Relaxed structures: TiNbSi4

One point defect at a time was put into TiNbSi4: Si vacancy (site 2 of 4); Ti-on-Si antisite (site 3 of 4); Ti-on-Nb antisite. The perfect cell has 30 atoms. Its lattice was held, and the atoms relaxed.

TiNbSi4 (Amm2), relaxed in PBE (VASP):
{"group": "Amm2", "cell": {"a": 3.594, "b": 3.552, "c": 13.793}, "sites": [["Nb", "2a", 0, 0, 0.1069], ["Si", "2a", 0, 0, 0.4365], ["Si", "2a", 0, 0, 0.754], ["Si", "2b", 0.5, 0, 0.2531], ["Si", "2b", 0.5, 0, 0.5538], ["Ti", "2b", 0.5, 0, 0.8956]]}

A neutral Si vacancy (site 2 of 4) in TiNbSi4 (Amm2), 30-atom cell, relaxed in PBE (VASP):
29
Lattice="3.5943 -7.1036 0 -3.5943 -1.7759 -6.8966 3.5943 1.7759 -6.8966" pbc="T T T"
Ti 1.845 -3.58 -12.377
Si 1.797 -5.328 -10.391
Si 3.593 -3.552 -10.398
Si -0.003 -3.523 -10.437
Si 1.779 -1.768 -10.423
Si 0.003 -0.029 -10.437
Nb -0.019 -5.306 -8.361
Nb 3.613 -5.349 -8.361
Nb 3.599 -1.799 -8.387
Nb 0 -1.776 -8.333
Si 1.794 -7.099 -7.663
Si 1.801 -3.557 -7.663
Si 5.391 -3.552 -7.648
Si -1.968 -3.544 -7.424
Si 1.968 -0.007 -7.424
Si -0.017 -3.553 -6.06
Si 0.017 0.001 -6.06
Si 0.004 -7.157 -6.025
Si 3.591 -3.499 -6.025
Ti 1.797 -5.328 -5.491
Ti 5.344 -5.3 -5.48
Ti 1.759 -1.804 -5.492
Ti -1.759 -1.748 -5.492
Si 1.797 -7.115 -3.504
Si 3.595 -5.328 -3.501
Si 1.797 -3.54 -3.504
Si 0 -1.776 -3.501
Si 1.815 -0.008 -3.526
Nb 3.59 -7.08 -1.491

A neutral Ti-on-Si antisite (site 3 of 4) in TiNbSi4 (Amm2), 30-atom cell, relaxed in PBE (VASP):
30
Lattice="3.5943 -7.1036 0 -3.5943 -1.7759 -6.8966 3.5943 1.7759 -6.8966" pbc="T T T"
Ti 1.79 -3.599 -12.394
Si 3.564 -7.103 -10.417
Si 1.793 -5.327 -10.373
Si -0.031 -3.556 -10.426
Si 3.625 -3.552 -10.417
Ti 1.797 -1.776 -10.278
Nb -0.003 -5.325 -8.361
Nb 3.594 -5.328 -8.369
Nb -0.111 -1.77 -8.345
Nb 3.705 -1.782 -8.345
Si 1.77 -3.49 -7.728
Si 1.824 -0.061 -7.728
Si 1.76 -7.083 -7.615
Si -1.797 -3.552 -7.569
Si 5.429 -3.573 -7.615
Si 3.562 -3.557 -6.092
Si 0.033 0.005 -6.092
Si 0 -7.104 -5.962
Si -0.014 -3.558 -5.892
Si 3.608 0.006 -5.892
Ti 1.836 -5.336 -5.486
Ti 5.352 -5.32 -5.486
Ti 1.797 -1.776 -5.517
Ti -1.79 -1.729 -5.498
Si 1.801 -7.105 -3.477
Si 3.594 -5.328 -3.492
Si 1.829 -3.547 -3.519
Si 0.031 -1.772 -3.529
Si 1.766 -0.005 -3.519
Nb 0.003 -0.002 -1.465

A neutral Ti-on-Nb antisite in TiNbSi4 (Amm2), 30-atom cell, relaxed in PBE (VASP):
30
Lattice="3.5943 -7.1036 0 -3.5943 -1.7759 -6.8966 3.5943 1.7759 -6.8966" pbc="T T T"
Ti 1.796 -3.549 -12.352
Si 1.797 -5.328 -10.381
Si 0.001 -3.536 -10.367
Si 3.596 -3.548 -10.405
Si 1.785 -1.775 -10.362
Si -0.001 -0.016 -10.367
Nb -0.001 -5.337 -8.364
Nb 3.595 -5.318 -8.364
Nb 3.609 -1.775 -8.371
Ti 0 -1.776 -8.341
Si 1.805 -7.123 -7.656
Si -1.786 -3.534 -7.66
Si 1.79 -3.533 -7.656
Si 1.786 -0.018 -7.66
Si 5.391 -3.552 -7.628
Si 0.004 -7.102 -6.02
Si 3.59 -3.553 -6.02
Si -0.001 -3.541 -6.049
Si 0.001 -0.011 -6.049
Si 3.594 0 -6.046
Ti 1.797 -5.328 -5.461
Ti 5.393 -5.331 -5.455
Ti -1.805 -1.779 -5.459
Ti 1.805 -1.773 -5.459
Si 1.789 -7.103 -3.493
Si 3.593 -5.332 -3.508
Si 1.805 -3.553 -3.493
Si 0 -1.776 -3.508
Si 1.809 -0.001 -3.466
Nb 3.58 -7.104 -1.474
